Tetragonal Ru6Zn2SiGe3 from first principles

This crystal was built from Ru3ZnSi2 (P4/mmm) by replacing 75% of the Si by Ge in an ordered pattern.

How was it computed?
The geometry is from r2SCAN (500 eV cutoff) under symmetry constraints. Values from PBEsol and the machine-learned potential MACE-MPA-0 follow a separate relaxation.

Computing times, on virtual CPUs of a shared AMD EPYC server
Method | k-points | One run
r2SCAN | 7×7×7 | 96 s on 1 CPU
PBEsol | 7×7×7 | 73 s on 1 CPU
MACE-MPA-0 | n/a | under 1 s on 1 CPU
One run is the wall time to compute the 12-atom cell from scratch, at fixed geometry with those k-points, plus any analysis of its bands, orbitals and charges, which differs between methods.

The density of states is a broadened average over interpolated bands, and can be 20% or more from the value at the Fermi level itself.

Where are the atoms?
The crystal is tetragonal (I4mm). Its primitive cell in extended XYZ format, in Å:
12
Lattice="-2.9788 2.9788 0 -2.9788 -2.9788 0 2.9788 0 9.0078" pbc="T T T"
Ge -1.489 -1.489 1.539
Ge -1.489 1.489 1.549
Ge -1.489 -1.489 7.47
Si -1.489 1.489 7.434
Zn -1.489 -1.489 4.513
Zn -1.489 1.489 4.52
Ru -2.979 0 8.979
Ru 0 0 8.979
Ru 0 0 2.911
Ru -2.979 0 2.911
Ru 0 0 6.125
Ru -2.979 0 6.125

What is known of its stability?
At 0 K, r2SCAN finds no imaginary vibration at the zone centre.

What does the calculation predict?
Property | r2SCAN | PBEsol | MACE-MPA-0
Formation energy (eV/atom) | −0.245 | −0.276 | −0.241
Volume per atom (Å³) | 13.32 | 13.19 | 13.62
Bulk modulus (GPa) | n/a | 228 | 203
Density of states within 0.4 eV of E_F (states/eV per atom) | 0.60 | 0.64 | n/a
Shear modulus (GPa) | n/a | 87 | 86
Debye temperature from elasticity (K) | n/a | 411 | 410

It has no band gap in r2SCAN, and the states at the Fermi level are mainly Ru d.